Relaxed structures: GeSi8C

A uniaxial stress strained GeSi8C along [11-20]. Positive strain is tensile. Indices refer to the conventional cell of the ordered crystal (R3m). The atoms and the rest of the lattice relaxed, so that the only stress is the imposed one.

GeSi8C (R3m), -1.5% uniaxial strain along [11-20], relaxed in r2SCAN (VASP):
{"group": "Cm", "cell": {"a": 6.487, "b": 3.672, "c": 15.469, "beta": 98.2}, "sites": [["C", "2a", 0.4972, 0, 0.497], ["Ge", "2a", 0.1054, 0, 0.3134], ["Si", "2a", 0.051, 0, 0.1579], ["Si", "2a", 0.149, 0.5, 0.9497], ["Si", "2a", 0.2013, 0.5, 0.1031], ["Si", "2a", 0.2466, 0, 0.7413], ["Si", "2a", 0.2991, 0, 0.8947], ["Si", "2a", 0.3474, 0.5, 0.5337], ["Si", "2a", 0.3968, 0.5, 0.6866], ["Si", "2a", 0.4562, 0, 0.3727]]}

GeSi8C (R3m), -1.5% uniaxial strain along [11-20], relaxed in PBEsol (VASP):
{"group": "Cm", "cell": {"a": 6.472, "b": 3.661, "c": 15.484, "beta": 98.23}, "sites": [["C", "2a", 0.4986, 0, 0.498], ["Ge", "2a", 0.1058, 0, 0.3133], ["Si", "2a", 0.0512, 0, 0.1583], ["Si", "2a", 0.1487, 0.5, 0.9497], ["Si", "2a", 0.2014, 0.5, 0.1027], ["Si", "2a", 0.246, 0, 0.741], ["Si", "2a", 0.2988, 0, 0.8941], ["Si", "2a", 0.3466, 0.5, 0.533], ["Si", "2a", 0.3961, 0.5, 0.6857], ["Si", "2a", 0.4567, 0, 0.3741]]}

GeSi8C (R3m), -3% uniaxial strain along [11-20], relaxed in r2SCAN (VASP):
{"group": "Cm", "cell": {"a": 6.519, "b": 3.616, "c": 15.506, "beta": 98.39}, "sites": [["C", "2a", 0.0044, 0.5, 0.5029], ["Ge", "2a", 0.3934, 0.5, 0.6869], ["Si", "2a", 0.0448, 0.5, 0.6268], ["Si", "2a", 0.1023, 0, 0.3138], ["Si", "2a", 0.1497, 0, 0.4664], ["Si", "2a", 0.2002, 0.5, 0.1056], ["Si", "2a", 0.2541, 0.5, 0.2586], ["Si", "2a", 0.2985, 0, 0.8971], ["Si", "2a", 0.3521, 0, 0.0501], ["Si", "2a", 0.4506, 0.5, 0.8418]]}

GeSi8C (R3m), -3% uniaxial strain along [11-20], relaxed in PBEsol (VASP):
{"group": "Cm", "cell": {"a": 6.502, "b": 3.606, "c": 15.526, "beta": 98.41}, "sites": [["C", "2a", 0.4975, 0, 0.498], ["Ge", "2a", 0.1071, 0, 0.3132], ["Si", "2a", 0.0498, 0, 0.1587], ["Si", "2a", 0.1476, 0.5, 0.95], ["Si", "2a", 0.2018, 0.5, 0.1026], ["Si", "2a", 0.2449, 0, 0.7412], ["Si", "2a", 0.2994, 0, 0.8938], ["Si", "2a", 0.3492, 0.5, 0.5329], ["Si", "2a", 0.3968, 0.5, 0.6853], ["Si", "2a", 0.4559, 0, 0.3743]]}

GeSi8C (R3m), -4.5% uniaxial strain along [11-20], relaxed in r2SCAN (VASP):
{"group": "Cm", "cell": {"a": 6.551, "b": 3.56, "c": 15.543, "beta": 98.55}, "sites": [["C", "2a", 0.0062, 0.5, 0.5028], ["Ge", "2a", 0.3924, 0.5, 0.6871], ["Si", "2a", 0.0458, 0.5, 0.6264], ["Si", "2a", 0.1013, 0, 0.3142], ["Si", "2a", 0.1465, 0, 0.4663], ["Si", "2a", 0.1995, 0.5, 0.1059], ["Si", "2a", 0.2548, 0.5, 0.2585], ["Si", "2a", 0.2983, 0, 0.8974], ["Si", "2a", 0.3531, 0, 0.0499], ["Si", "2a", 0.4521, 0.5, 0.8416]]}

GeSi8C (R3m), -4.5% uniaxial strain along [11-20], relaxed in PBEsol (VASP):
{"group": "Cm", "cell": {"a": 6.536, "b": 3.55, "c": 15.566, "beta": 98.58}, "sites": [["C", "2a", 0.4963, 0, 0.4981], ["Ge", "2a", 0.1089, 0, 0.3131], ["Si", "2a", 0.0483, 0, 0.1591], ["Si", "2a", 0.1464, 0.5, 0.9504], ["Si", "2a", 0.2023, 0.5, 0.1025], ["Si", "2a", 0.2434, 0, 0.7413], ["Si", "2a", 0.3003, 0, 0.8935], ["Si", "2a", 0.3518, 0.5, 0.5327], ["Si", "2a", 0.3972, 0.5, 0.6847], ["Si", "2a", 0.4553, 0, 0.3748]]}

GeSi8C (R3m), -4.5% uniaxial strain along [11-20], other dimensions held, relaxed in r2SCAN (VASP):
{"group": "Cm", "cell": {"a": 6.457, "b": 3.56, "c": 15.431, "beta": 98.02}, "sites": [["C", "2a", 0.0037, 0.5, 0.5024], ["Ge", "2a", 0.3912, 0.5, 0.6873], ["Si", "2a", 0.0438, 0.5, 0.6262], ["Si", "2a", 0.1029, 0, 0.3145], ["Si", "2a", 0.1498, 0, 0.4665], ["Si", "2a", 0.2003, 0.5, 0.1061], ["Si", "2a", 0.2558, 0.5, 0.2584], ["Si", "2a", 0.2981, 0, 0.8975], ["Si", "2a", 0.3532, 0, 0.0498], ["Si", "2a", 0.4513, 0.5, 0.8414]]}

GeSi8C (R3m), -4.5% uniaxial strain along [11-20], other dimensions held, relaxed in PBEsol (VASP):
{"group": "Cm", "cell": {"a": 6.438, "b": 3.55, "c": 15.442, "beta": 97.99}, "sites": [["C", "2a", 0.4984, 0, 0.4986], ["Ge", "2a", 0.1095, 0, 0.3128], ["Si", "2a", 0.0494, 0, 0.1593], ["Si", "2a", 0.1465, 0.5, 0.9504], ["Si", "2a", 0.2026, 0.5, 0.1022], ["Si", "2a", 0.2424, 0, 0.7413], ["Si", "2a", 0.2997, 0, 0.8932], ["Si", "2a", 0.3489, 0.5, 0.5326], ["Si", "2a", 0.3956, 0.5, 0.6844], ["Si", "2a", 0.4572, 0, 0.3751]]}
